LaScTaNbO8 (P1)

LaScTaNbO8 was modelled from LaScNb2O8 (I-4; itself made from LaNbO4 by substitution) by making a 2 + 2 superlattice of Nb and Ta (110) planes.

We optimised the atoms and lattice with plane-wave PBEsol in VASP. For comparison we relaxed it with the machine-learned potential SevenNet-l3i5.

Computing times, on virtual CPUs of a shared server
Method | k-points | One run
PBEsol (VASP) | 4×4×3 | 4 min on 8 CPUs
SevenNet-l3i5 | n/a | 1.7 s on 1 CPU
One run is the wall time to compute the 24-atom cell from scratch, at fixed geometry with those k-points, plus any analysis of its bands, orbitals and charges, which differs between methods.

A machine-learned potential finds that this structure, once disturbed, distorts and gains at least 9 meV per atom. In PBEsol, the valence edge lies off the points of symmetry and was only roughly located, which at times puts the hole mass 10% or more off.

The crystal is triclinic (P1). Its primitive cell in fractional coordinates:
a, b, c = 6.567, 6.567, 7.35 Å; α, β, γ = 90.09°, 89.99°, 112.11°
O 0.6953 0.8634 0.4739
O 0.1921 0.3678 0.9764
O 0.9447 0.6394 0.0405
O 0.4475 0.1391 0.5419
O 0.8617 0.5522 0.4585
O 0.3606 0.0571 0.959
O 0.6336 0.8065 0.025
O 0.1353 0.3049 0.5249
O 0.8881 0.1928 0.2071
O 0.3882 0.6981 0.7064
O 0.1108 0.9368 0.2799
O 0.6102 0.4404 0.7784
O 0.5639 0.3887 0.221
O 0.0595 0.8905 0.7209
O 0.3059 0.6104 0.2924
O 0.803 0.1127 0.7941
Sc 0.9978 0.9998 0.0001
Sc 0.5019 0.5004 0.4999
Ta 0.5 0.4992 0.0008
Ta 0 0.4991 0.2485
Nb 0.0006 0.9991 0.4996
Nb 0.4991 0.0019 0.751
La 0.5002 0.9991 0.2507
La 0.9999 0.5005 0.7491

At 0 K, SevenNet-l3i5 finds almost no stiffness against one strain.

Property | Method and value
Band gap (eV) | PBEsol gives 3.49
Formation energy (eV/atom) | PBEsol gives −3.193, SevenNet-l3i5 gives −3.072
Volume per atom (Å³) | PBEsol gives 12.23, SevenNet-l3i5 gives 12.79
Harmonic-mean hole mass (m_e) | PBEsol gives 2.00

In PBEsol the gap is indirect; the valence edge is mainly O p; the conduction edge is mainly Nb d and Sc d.